Relaxed structures: Mn2AlB2

In Mn2AlB2, every B atom was replaced by C, P or Ga. Each began in the structure of Mn2AlB2, and the atoms and the lattice relaxed within its symmetry.

Mn2AlC2 (Cmmm), held on the lattice of Mn2AlB2, spin-polarized, relaxed in PBE (Quantum ESPRESSO):
{"group": "Cmmm", "cell": {"a": 2.891, "b": 11.075, "c": 2.83}, "sites": [["Al", "2a", 0, 0, 0], ["C", "4i", 0, 0.2064, 0], ["Mn", "4j", 0, 0.3479, 0.5]]}
